Relaxed structures: KTaO3

The amount of Cr in KTaO3 was varied, by putting it in place of one Ta atom in cells of 40 and 20 atoms. In each cell the atoms and the lattice relaxed.

Cr substituting for Ta in KTaO3 (Pm-3m), 12.5% Cr, spin-polarized, relaxed in r2SCAN (VASP):
{"group": "Amm2", "cell": {"a": 7.931, "b": 11.301, "c": 11.296}, "sites": [["Cr", "2a", 0, 0, 0.2673], ["K", "4c", 0.2488, 0, 0.4989], ["K", "4c", 0.2504, 0, 0.0046], ["K", "8f", 0.2493, 0.2468, 0.2516], ["O", "4c", 0.2468, 0, 0.2515], ["O", "4c", 0.2496, 0, 0.7481], ["O", "4d", 0, 0.1182, 0.3609], ["O", "4d", 0, 0.1228, 0.1235], ["O", "4d", 0, 0.1245, 0.6202], ["O", "4d", 0, 0.1264, 0.8715], ["O", "4e", 0.5, 0.1248, 0.8741], ["O", "4e", 0.5, 0.1253, 0.6239], ["O", "4e", 0.5, 0.1254, 0.3743], ["O", "4e", 0.5, 0.1255, 0.1237], ["O", "8f", 0.2486, 0.2487, 0.4966], ["Ta", "2a", 0, 0, 0.7497], ["Ta", "2b", 0.5, 0, 0.2518], ["Ta", "2b", 0.5, 0, 0.753], ["Ta", "4d", 0, 0.2393, 0.0101], ["Ta", "4e", 0.5, 0.2487, 0.5018]]}

Cr substituting for Ta in KTaO3 (Pm-3m), 12.5% Cr, spin-polarized, relaxed in PBEsol (VASP):
{"group": "Amm2", "cell": {"a": 7.919, "b": 11.274, "c": 11.267}, "sites": [["Cr", "2a", 0, 0, 0.2679], ["K", "4c", 0.2492, 0, 0.4988], ["K", "4c", 0.2503, 0, 0.0046], ["K", "8f", 0.2493, 0.2467, 0.2513], ["O", "4c", 0.2463, 0, 0.2517], ["O", "4c", 0.2496, 0, 0.7485], ["O", "4d", 0, 0.1179, 0.3611], ["O", "4d", 0, 0.1224, 0.1242], ["O", "4d", 0, 0.1241, 0.6201], ["O", "4d", 0, 0.1268, 0.8714], ["O", "4e", 0.5, 0.1249, 0.8746], ["O", "4e", 0.5, 0.1251, 0.6244], ["O", "4e", 0.5, 0.1254, 0.3746], ["O", "4e", 0.5, 0.1255, 0.124], ["O", "8f", 0.2486, 0.2486, 0.4968], ["Ta", "2a", 0, 0, 0.749], ["Ta", "2b", 0.5, 0, 0.2512], ["Ta", "2b", 0.5, 0, 0.7515], ["Ta", "4d", 0, 0.2393, 0.0096], ["Ta", "4e", 0.5, 0.2493, 0.5006]]}

Cr substituting for Ta in KTaO3 (Pm-3m), 12.5% Cr, spin-polarized, relaxed in mBEEF (VASP) (doubtful: the cells may differ in a second way, such as a distortion that only some of them made, so their differences needn't come from the stated change):
{"group": "Amm2", "cell": {"a": 7.87, "b": 11.434, "c": 11.493}, "sites": [["Cr", "2a", 0, 0, 0.2684], ["K", "4c", 0.2479, 0, 0.5019], ["K", "4c", 0.2507, 0, 0.0081], ["K", "8f", 0.2499, 0.2473, 0.2541], ["O", "4c", 0.2477, 0, 0.2498], ["O", "4c", 0.2495, 0, 0.7431], ["O", "4d", 0, 0.1161, 0.3572], ["O", "4d", 0, 0.1232, 0.8693], ["O", "4d", 0, 0.1255, 0.1208], ["O", "4d", 0, 0.1281, 0.6181], ["O", "4e", 0.5, 0.1224, 0.8697], ["O", "4e", 0.5, 0.1236, 0.3711], ["O", "4e", 0.5, 0.1275, 0.6195], ["O", "4e", 0.5, 0.1278, 0.1198], ["O", "8f", 0.2486, 0.2499, 0.4925], ["Ta", "2a", 0, 0, 0.7601], ["Ta", "2b", 0.5, 0, 0.2621], ["Ta", "2b", 0.5, 0, 0.7617], ["Ta", "4d", 0, 0.2427, 0.0157], ["Ta", "4e", 0.5, 0.249, 0.5106]]}

Cr substituting for Ta in KTaO3 (Pm-3m), 25% Cr, spin-polarized, relaxed in r2SCAN (VASP):
20
Lattice="-3.9802 3.9826 -3.9802 -3.973 3.9841 3.9746 3.9818 3.9857 3.9818" pbc="T T T"
Ta -2.001 2.177 -1.968
O -1.989 4.012 -1.955
O -3.879 5.957 -1.984
K -0.031 4.02 0.002
O -2.015 5.971 0.038
Cr 1.84 2.149 1.873
Ta -2.003 5.979 1.884
O 2.01 3.822 2.043
O -1.96 3.967 2.043
O -3.985 5.945 2.031
O 0.014 5.946 2.034
O -1.963 7.951 2.048
O -3.968 9.955 1.993
Ta -2.122 9.964 2.005
K -0.024 4.014 3.973
K 3.95 4.015 3.983
O 2.005 5.947 4.003
K -0.033 7.998 3.984
O -1.972 9.93 4.022
O -2.01 5.959 4.109

Cr substituting for Ta in KTaO3 (Pm-3m), 25% Cr, spin-polarized, relaxed in PBEsol (VASP):
20
Lattice="-3.9621 3.9705 -3.9621 -3.9577 3.9743 3.9615 3.9658 3.9781 3.9658" pbc="T T T"
Ta -1.989 2.171 -1.956
O -3.865 5.942 -1.977
O -1.98 4.012 -1.947
K -0.033 4.015 0
O -2.011 5.958 0.03
Cr 1.835 2.15 1.868
Ta -1.991 5.964 1.89
O 2.001 3.81 2.034
O -1.949 3.957 2.04
O -3.97 5.925 2.027
O 0.015 5.927 2.027
O -1.951 7.931 2.046
O -3.96 9.932 1.984
Ta -2.101 9.938 2.003
K -0.023 4.007 3.963
K 3.935 4.005 3.968
O 1.998 5.929 3.986
K -0.027 7.981 3.972
O -1.963 9.901 4.01
O -2.006 5.946 4.091

Cr substituting for Ta in KTaO3 (Pm-3m), 25% Cr, spin-polarized, relaxed in mBEEF (VASP) (doubtful: the cells may differ in a second way, such as a distortion that only some of them made, so their differences needn't come from the stated change):
20
Lattice="-4.0165 4.0212 -4.0165 -4.0029 4.0113 3.993 4.0066 4.0014 4.0066" pbc="T T T"
Ta -2.053 2.187 -2.019
O -2.016 3.991 -1.982
O -3.882 5.999 -1.99
K -0.054 4.063 -0.02
O -2.026 6.015 0.064
Cr 1.823 2.168 1.856
Ta -2.057 6.062 1.87
O 2.016 3.83 2.05
O -3.999 5.988 2.045
O -1.984 7.991 2.049
O -3.972 10.026 2
O -1.977 3.98 2.052
O 0.018 5.984 2.051
K -0.034 4.042 3.991
K 3.965 4.031 3.998
O 2.025 5.978 4.044
K -0.046 8.053 3.992
O -1.985 9.995 4.045
O -2.009 5.989 4.161
Ta 1.851 6.052 5.986
